Relaxed structures: Hf2ZrTiSi8

The amount of Al in Hf2ZrTiSi8 was varied, by putting it in place of one Si atom (next to 2 Hf, 5 Si, 2 Ti and 1 Zr) in cells of 24 and 12 atoms. In each cell the atoms and the lattice relaxed.

Hf2ZrTiSi8 (C222), relaxed in PBEsol (VASP):
{"group": "C222", "cell": {"a": 8.463, "b": 8.806, "c": 4.959}, "sites": [["Hf", "4k", 0.25, 0.25, 0.7482], ["Si", "4e", 0.1623, 0, 0], ["Si", "4f", 0.1535, 0.5, 0.5], ["Si", "8l", 0.0911, 0.2559, 0.2447], ["Ti", "2b", 0, 0.5, 0], ["Zr", "2d", 0, 0, 0.5]]}

Hf2ZrTiSi8 (C222), relaxed in SCAN (VASP):
{"group": "C222", "cell": {"a": 8.522, "b": 8.788, "c": 4.98}, "sites": [["Hf", "4k", 0.25, 0.25, 0.7487], ["Si", "4e", 0.1621, 0, 0], ["Si", "4f", 0.1538, 0.5, 0.5], ["Si", "8l", 0.0912, 0.2563, 0.2454], ["Ti", "2b", 0, 0.5, 0], ["Zr", "2d", 0, 0, 0.5]]}

Al substituting for Si (next to 2 Hf, 5 Si, 2 Ti and 1 Zr) in Hf2ZrTiSi8 (C222), 6.25% Al, relaxed in r2SCAN (VASP):
24
Lattice="4.2779 -4.4305 5.003 4.2779 4.4321 5.0045 -4.2779 4.4321 5.0045" pbc="T T T"
Zr 0.052 0 2.502
Hf 2.142 2.222 3.741
Si -0.816 2.237 3.763
Si 1.366 0.023 5.009
Ti 4.254 0.015 5.044
Si -2.912 4.41 4.999
Si 2.854 4.429 5.064
Hf 2.167 -2.16 6.231
Si 5.083 -2.153 6.229
Si 0.784 2.246 6.225
Si 3.462 2.196 6.245
Si 2.977 0.001 7.506
Si 5.576 0.001 7.506
Si -1.323 4.433 7.506
Al 1.317 4.433 7.506
Hf 2.167 2.162 8.78
Si 5.083 2.155 8.783
Si -0.732 2.307 8.763
Si 0.784 6.619 8.788
Si 2.854 4.437 9.949
Ti 4.254 -0.012 9.967
Si 3.545 2.128 11.253
Hf 2.142 6.643 11.271
Zr 4.253 4.433 12.51

Al substituting for Si (next to 2 Hf, 5 Si, 2 Ti and 1 Zr) in Hf2ZrTiSi8 (C222), 6.25% Al, relaxed in PBEsol (VASP):
24
Lattice="4.2454 -4.4186 4.9723 4.2454 4.4225 4.9757 -4.2454 4.4225 4.9757" pbc="T T T"
Zr 0.05 0.001 2.487
Si -0.79 2.234 3.743
Hf 2.126 2.218 3.719
Si 1.371 0.024 4.979
Ti 4.221 0.015 5.014
Si -2.874 4.401 4.971
Si 2.822 4.426 5.024
Hf 2.15 -2.156 6.196
Si 5.031 -2.149 6.19
Si 0.764 2.241 6.185
Si 3.456 2.191 6.206
Si 2.937 0.003 7.461
Si 5.547 0.003 7.461
Si -1.326 4.423 7.463
Al 1.314 4.423 7.463
Hf 2.15 2.162 8.726
Si 5.031 2.154 8.732
Si -0.719 2.295 8.717
Si 0.764 6.606 8.74
Ti 4.221 -0.009 9.908
Si 2.822 4.421 9.901
Si 3.526 2.133 11.181
Hf 2.126 6.629 11.206
Zr 4.224 4.425 12.437

Al substituting for Si (next to 2 Hf, 5 Si, 2 Ti and 1 Zr) in Hf2ZrTiSi8 (C222), 12.5% Al, relaxed in r2SCAN (VASP):
12
Lattice="0 0.0044 5.0127 4.2891 -4.4511 -0.0038 4.2891 4.4511 0.0038" pbc="T T T"
Si 1.375 0 0
Ti 4.234 0 0
Si 7.086 0 0
Hf 2.176 -2.173 1.234
Si 5.085 -2.188 1.217
Si 3.533 2.176 1.257
Zr 0.032 0.002 2.506
Si 2.965 0.002 2.506
Al 5.609 0.002 2.506
Si 3.533 -2.172 3.755
Hf 2.176 2.178 3.778
Si 5.085 2.192 3.795

Al substituting for Si (next to 2 Hf, 5 Si, 2 Ti and 1 Zr) in Hf2ZrTiSi8 (C222), 12.5% Al, relaxed in PBEsol (VASP):
12
Lattice="0 0.0069 4.9865 4.2557 -4.4409 -0.0061 4.2557 4.4409 0.0061" pbc="T T T"
Si 1.37 0 0
Ti 4.199 0 0
Si 7.034 0 0
Hf 2.161 -2.171 1.229
Si 5.035 -2.184 1.207
Si 3.519 2.174 1.248
Zr 0.031 0.003 2.493
Si 2.924 0.003 2.493
Al 5.571 0.003 2.493
Si 3.519 -2.167 3.738
Hf 2.161 2.178 3.758
Si 5.035 2.191 3.779

Al substituting for Si (next to 2 Hf, 5 Si, 2 Ti and 1 Zr) in Hf2ZrTiSi8 (C222), 12.5% Al, relaxed in SCAN (VASP):
12
Lattice="0 0.0076 5.0034 4.2834 -4.4338 -0.0067 4.2834 4.4338 0.0067" pbc="T T T"
Si 1.376 0 0
Ti 4.221 0 0
Si 7.063 0 0
Hf 2.178 -2.162 1.226
Si 5.068 -2.172 1.218
Si 3.539 2.166 1.26
Zr 0.035 0.004 2.502
Si 2.951 0.004 2.502
Al 5.618 0.004 2.502
Si 3.539 -2.158 3.744
Hf 2.178 2.17 3.777
Si 5.068 2.18 3.786
